Crystal record: Na2Hg2CSe (P-6m2)

The starting structure is that of KHgSb (P6_3/mmc), with Sb replaced by equal parts of C and Se and K replaced by Na in one ordered arrangement.

LDA: plane-wave DFT (VASP), gave the structure
MACE-MPA-0: machine-learned potential, relaxed for itself
r2SCAN: meta-GGA DFT (GPAW), at the LDA geometry
PW91: plane-wave DFT (Quantum ESPRESSO), relaxed for itself

Computing times, on virtual CPUs of a shared server
Method | k-points | One run
LDA (VASP) | 11×11×5 | not given
PW91 (Quantum ESPRESSO) | 11×11×5 | 92 s on 4 CPUs
r2SCAN (GPAW) | 11×11×5 | not given
MACE-MPA-0 | n/a | under 1 s on 1 CPU
One run is the wall time to compute the 6-atom cell from scratch, at fixed geometry with those k-points, plus any analysis of its bands, orbitals and charges, which differs between methods.

A machine-learned potential finds that this structure, once disturbed, distorts and gains at least 379 meV per atom. The density of states is a broadened average over interpolated bands, and can be 20% or more from the value at the Fermi level itself. The formation energy's elemental references include diamond-cubic C.

{"space_group": "P-6m2 (No. 187)", "abc_angstrom": [4.312, 4.312, 7.756], "angles": [90, 90, 120], "sites": [["C", "1f", 0.6667, 0.3333, 0.5], ["Na", "2g", 0, 0, 0.2945], ["Se", "1c", 0.3333, 0.6667, 0], ["Hg", "1d", 0.3333, 0.6667, 0.5], ["Hg", "1e", 0.6667, 0.3333, 0]]}

At 0 K, MACE-MPA-0 finds it unstable against strain. In LDA it is unstable against its elements.

Method | Formation energy (eV/atom) | Volume per atom (Å³) | Density of states at E_F (states/eV per atom)
LDA | 0.498 | 20.81 | 0.28
MACE-MPA-0 | 0.419 | 22.79 | n/a
r2SCAN | n/a | n/a | 0.20
PW91 | n/a | 24.18 | 0.33

It has no band gap in LDA.